Relaxed structures: CoNiInSb

Films of CoNiInSb were cut with (001) or (100) faces. Each has the bulk's composition, and bare surfaces. Indices refer to the conventional cell of the ordered crystal (P21). The in-plane lattice was held at the bulk's, and all atoms relaxed.

CoNiInSb (P21), relaxed in PBEsol:
{"group": "P2_1", "cell": {"a": 4.878, "b": 4.963, "c": 5.131, "beta": 95.11}, "sites": [["Co", "2a", 0.3905, 0.3569, 0.6193], ["In", "2a", 0.4187, 0.8393, 0.8526], ["Ni", "2a", 0.0949, 0.1397, 0.1629], ["Sb", "2a", 0.0916, 0.6641, 0.3279]]}

CoNiInSb (P21), relaxed in r2SCAN+rVV10:
{"group": "P2_1", "cell": {"a": 4.878, "b": 4.964, "c": 5.148, "beta": 95.29}, "sites": [["Co", "2a", 0.3887, 0.3575, 0.6191], ["In", "2a", 0.4187, 0.8394, 0.8523], ["Ni", "2a", 0.095, 0.1393, 0.1632], ["Sb", "2a", 0.0922, 0.6639, 0.3263]]}

The (001) surface of CoNiInSb (P21), 15.3 Å film, relaxed in r2SCAN:
24
Lattice="4.8981 0 0 0 4.9765 0 0 0 26.8233" pbc="T T F"
In 2.863 0.565 5.935
Sb 1.133 3.123 6.808
Ni 0.331 0.66 6.944
Co 3.732 3.647 7.924
Sb 3.771 1.195 8.919
Co 1.321 2.004 9.06
In 1.355 4.426 9.716
Ni 3.751 3.385 10.347
Ni 4.657 0.892 11.365
In 2.144 1.846 11.612
Sb 4.794 3.62 12.556
Co 2.429 4.497 12.769
Co 1.092 2.009 14.054
Sb 3.625 1.132 14.268
In 1.377 4.334 15.212
Ni 3.762 3.38 15.459
Ni 4.668 0.896 16.477
In 2.166 1.938 17.107
Co 2.2 4.492 17.764
Sb 4.648 3.683 17.905
Co 4.687 1.159 18.899
Ni 3.19 3.148 19.879
Sb 2.388 0.634 20.016
In 0.658 3.053 20.888

The (001) surface of CoNiInSb (P21), 15.3 Å film, relaxed in PBEsol:
24
Lattice="4.8776 0 0 0 4.9624 0 0 0 26.8233" pbc="T T F"
In 2.661 0.619 6.101
Sb 0.887 3.081 6.877
Ni 0.174 0.593 7.014
Co 3.432 3.666 7.966
Sb 3.695 1.217 9.003
Co 1.25 1.993 9.118
In 1.302 4.414 9.764
Ni 3.709 3.413 10.378
Ni 4.616 0.898 11.448
In 2.121 1.839 11.638
Sb 4.766 3.585 12.584
Co 2.398 4.455 12.754
Co 1.108 1.974 14.069
Sb 3.618 1.104 14.239
In 1.385 4.321 15.185
Ni 3.768 3.379 15.376
Ni 4.675 0.932 16.446
In 2.204 1.933 17.06
Co 2.256 4.474 17.706
Sb 4.689 3.698 17.821
Co 0.075 1.185 18.857
Ni 3.332 3.074 19.809
Sb 2.619 0.6 19.946
In 0.845 3.1 20.723

The (001) surface of CoNiInSb (P21), 15.3 Å film, relaxed in r2SCAN+rVV10:
24
Lattice="4.8777 0 0 0 4.965 0 0 0 26.8233" pbc="T T F"
In 2.85 0.574 6
Sb 1.13 3.115 6.851
Ni 0.331 0.655 7.003
Co 3.707 3.628 7.955
Sb 3.748 1.186 8.973
Co 1.305 2.005 9.101
In 1.337 4.422 9.756
Ni 3.724 3.399 10.371
Ni 4.63 0.897 11.433
In 2.133 1.844 11.628
Sb 4.77 3.594 12.575
Co 2.406 4.471 12.757
Co 1.101 1.989 14.067
Sb 3.614 1.111 14.249
In 1.374 4.327 15.195
Ni 3.754 3.38 15.39
Ni 4.66 0.916 16.452
In 2.169 1.939 17.067
Co 2.201 4.488 17.722
Sb 4.636 3.669 17.851
Co 4.677 1.146 18.869
Ni 3.175 3.137 19.821
Sb 2.376 0.632 19.973
In 0.656 3.056 20.823

The (100) surface of CoNiInSb (P21), 14.6 Å film, relaxed in r2SCAN:
24
Lattice="5.1834 0 0 0 4.9765 0 0 0 26.6846" pbc="T T F"
Sb 3.303 2.965 6.287
Ni 3.654 0.371 6.951
In 1.033 4.445 7.617
Co 2.139 1.95 8.244
In 4.724 1.839 8.739
Co 3.299 4.288 9.153
Ni 1.079 3.407 10.217
Sb 1.972 0.908 10.516
Ni 4.747 0.66 11.333
Sb 3.934 3.268 11.356
Co 2.619 1.69 12.831
In 1.368 4.068 12.924
In 5.133 1.58 13.761
Co 3.882 4.178 13.854
Sb 2.566 0.78 15.328
Ni 1.754 3.148 15.351
Sb 4.529 3.397 16.169
Ni 0.238 0.919 16.468
Co 3.201 1.8 17.532
In 1.777 4.327 17.946
Co 4.362 4.438 18.441
In 0.285 1.956 19.067
Ni 2.847 2.86 19.733
Sb 3.197 0.477 20.398

The (100) surface of CoNiInSb (P21), 14.6 Å film, relaxed in PBEsol:
24
Lattice="5.1309 0 0 0 4.9624 0 0 0 26.6846" pbc="T T F"
Sb 3.301 2.968 6.33
Ni 3.613 0.394 6.963
In 1.018 4.436 7.639
Co 2.117 1.957 8.269
In 4.677 1.82 8.775
Co 3.297 4.272 9.158
Ni 1.074 3.412 10.225
Sb 1.962 0.905 10.527
Ni 4.686 0.646 11.344
Sb 3.882 3.248 11.362
Co 2.594 1.67 12.846
In 1.346 4.047 12.923
In 5.089 1.566 13.761
Co 3.841 4.151 13.838
Sb 2.553 0.767 15.322
Ni 1.749 3.127 15.34
Sb 4.473 3.386 16.157
Ni 0.23 0.931 16.46
Co 3.137 1.791 17.526
In 1.757 4.301 17.91
Co 4.318 4.438 18.415
In 0.286 1.955 19.046
Ni 2.821 2.875 19.721
Sb 3.134 0.487 20.355

The (100) surface of CoNiInSb (P21), 14.6 Å film, relaxed in r2SCAN+rVV10:
24
Lattice="5.1472 0 0 0 4.965 0 0 0 26.6846" pbc="T T F"
Sb 3.292 2.961 6.305
Ni 3.628 0.378 6.962
In 1.024 4.431 7.641
Co 2.127 1.95 8.261
In 4.694 1.83 8.759
Co 3.3 4.276 9.162
Ni 1.084 3.399 10.234
Sb 1.966 0.902 10.522
Ni 4.71 0.659 11.341
Sb 3.906 3.257 11.364
Co 2.596 1.685 12.835
In 1.356 4.063 12.926
In 5.099 1.581 13.759
Co 3.86 4.167 13.849
Sb 2.549 0.775 15.32
Ni 1.745 3.141 15.343
Sb 4.489 3.384 16.163
Ni 0.224 0.917 16.451
Co 3.155 1.793 17.523
In 1.761 4.312 17.925
Co 4.328 4.432 18.424
In 0.285 1.948 19.044
Ni 2.827 2.861 19.722
Sb 3.163 0.478 20.379
